Relaxed structures: HgP2

Films of HgP2 with (11-20) faces were cut to different thicknesses. Each has the bulk's composition, and bare surfaces. The in-plane lattice was held at the bulk's, and all atoms relaxed.

HgP2 (started in Cm), relaxed in PBEsol (doubtful: it relaxed to a cell whose proportions differ from the given one's by over 8%):
{"group": "R3m", "cell": {"a": 3.228, "c": 21.756}, "sites": [["Hg", "3a", 0, 0, 0], ["P", "3a", 0, 0, 0.5233], ["P", "3a", 0, 0, 0.7991]]}

The (11-20) surface of HgP2 (Cm), 6.7 Å film, relaxed in r2SCAN:
12
Lattice="7.8811 0.0634 0 -1.4089 5.5045 0 0 0 17.9919" pbc="T T F"
P 4.426 0.377 6.467
P 2.747 1.783 6.467
Hg 0.929 0.497 8.081
Hg 6.245 1.664 8.08
P 3.594 2.982 8.086
P 2.171 4.683 8.086
P 4.299 0.229 9.906
P 2.876 1.931 9.906
Hg 0.224 3.249 9.91
Hg 5.541 4.416 9.911
P 3.722 3.129 11.525
P 2.043 4.535 11.524

The (11-20) surface of HgP2 (Cm), 6.7 Å film, relaxed in PBEsol:
12
Lattice="7.488 -0.0068 0 -1.3869 5.4154 0 0 0 17.9919" pbc="T T F"
P 4.261 0.345 6.457
P 2.538 1.713 6.456
Hg 0.879 0.395 8.087
Hg 5.919 1.661 8.092
P 3.413 2.889 8.079
P 1.996 4.584 8.079
P 4.107 0.182 9.912
P 2.689 1.876 9.913
Hg 0.186 3.103 9.904
Hg 5.225 4.369 9.899
P 3.568 3.053 11.534
P 1.845 4.421 11.536

The (11-20) surface of HgP2 (Cm), 8.3 Å film, relaxed in r2SCAN:
15
Lattice="7.8811 0.0634 0 -1.4089 5.5045 0 0 0 19.6551" pbc="T T F"
P 3.519 1.562 6.539
P 3.513 5.43 6.695
Hg -0.697 3.009 7.052
Hg 1.133 0.515 7.248
P 2.612 4.337 8.242
P 4.015 2.603 8.391
P 2.821 1.49 9.952
Hg 6.776 3.04 10.226
Hg 7.666 0.343 10.261
P 2.906 5.418 10.453
P 1.628 4.055 11.604
P 3.3 2.649 11.775
P 4.014 0.037 12.879
P 2.181 1.145 12.855
Hg 6.369 3.991 13.237

The (11-20) surface of HgP2 (Cm), 8.3 Å film, relaxed in PBEsol:
15
Lattice="7.488 -0.0068 0 -1.3869 5.4154 0 0 0 19.6551" pbc="T T F"
P 3.426 1.531 6.559
P 3.489 5.337 6.756
Hg -0.532 3.108 7.144
Hg 0.959 0.597 7.261
P 2.517 4.257 8.287
P 3.929 2.542 8.428
P 2.666 1.393 9.878
Hg 6.32 2.873 10.158
Hg 7.397 0.286 10.434
P 2.764 5.265 10.475
P 1.378 3.92 11.549
P 3.032 2.506 11.758
P 1.856 1.003 12.782
P 2.359 5.376 12.872
Hg 5.885 3.862 13.067

The (11-20) surface of HgP2 (Cm), 10.0 Å film, relaxed in r2SCAN:
18
Lattice="7.8811 0.0634 0 -1.4089 5.5045 0 0 0 21.3183" pbc="T T F"
P 3.517 5.39 6.621
P 3.384 1.359 7.13
Hg 7.243 0.883 7.479
Hg -0.369 3.851 7.545
P 2.866 4.168 8.272
P 4.535 2.763 8.436
P 3.151 1.339 9.368
P 3.321 5.43 10.049
Hg 0.022 1.903 10.118
Hg 6.412 4.488 10.813
P 1.998 4.358 11.513
P 3.565 2.974 12.273
Hg 6.643 0.991 12.934
P 2.119 1.518 13.058
P 3.753 0.101 13.322
Hg -0.695 3.668 13.572
P 3.116 2.902 14.481
P 1.529 4.373 14.876

The (11-20) surface of HgP2 (Cm), 10.0 Å film, relaxed in PBEsol:
18
Lattice="7.488 -0.0068 0 -1.3869 5.4154 0 0 0 21.3183" pbc="T T F"
P 3.142 5.273 6.638
P 2.991 1.31 7.253
Hg 6.782 0.837 7.496
Hg -0.406 3.858 7.557
P 2.577 4.07 8.335
P 4.292 2.704 8.458
P 2.917 1.339 9.507
Hg 0.086 1.967 10.016
P 3.127 5.317 10.094
Hg 6.004 4.348 10.73
P 1.832 4.202 11.546
P 3.424 2.794 12.208
Hg 6.306 0.969 12.616
P 2.013 1.387 13.168
P 3.699 0.015 13.348
Hg -0.617 3.601 13.494
P 3.152 2.791 14.462
P 1.534 4.219 14.933
